Crystal record: ZrV6N7 (R-3)

ZrV6N7 was derived from TaNb6N7 (R-3; itself made from NbN by substitution) by replacing Nb by V, then replacing Ta by Zr.

Method
r2SCAN: meta-GGA DFT (our DFT code), gave the structure
PBEsol: plane-wave DFT (our DFT code), relaxed for itself
PET-OMat-S: machine-learned potential, relaxed for itself

Computing times, on virtual CPUs of a shared Intel Xeon (Granite Rapids) server
Method | k-points | One run
r2SCAN (our DFT code) | 6×6×6 | 1.9 min on 1 CPU
r2SCAN (VASP) | 6×6×6 | not given
PBEsol (our DFT code) | 6×6×6 | 66 s on 1 CPU
PET-OMat-S | n/a | under 1 s on 1 CPU
One run is the wall time to compute the 14-atom cell from scratch, at fixed geometry with those k-points, plus any analysis of its bands, orbitals and charges, which differs between methods.

A machine-learned potential finds that this structure, once disturbed, distorts and gains at least 7 meV per atom. The density of states is a broadened average over interpolated bands, and can be 20% or more from the value at the Fermi level itself.

Properties
Property | Method and value
Formation energy (eV/atom) | r2SCAN gives −1.245, PBEsol gives −1.245, PET-OMat-S gives −1.124
Volume per atom (Å³) | r2SCAN gives 9.24, PBEsol gives 9.03, PET-OMat-S gives 9.37
Bulk modulus (GPa) | PET-OMat-S gives 241
Density of states within 0.4 eV of E_F (states/eV per atom) | r2SCAN gives 0.68, PBEsol gives 0.70

It has no band gap in r2SCAN, and the states at the Fermi level are mainly V d.

Stability
At 0 K, PET-OMat-S finds no imaginary vibration at the zone centre.

Structure
Trigonal, R-3 (No. 148, hexagonal axes), with a = 7.885 Å, c = 7.205 Å
N 18f (0.1994, 0.2441, 0.170), 3b (0, 0, 1/2)
V 18f (0.1355, 0.4337, 0.017)
Zr 3a (0, 0, 0)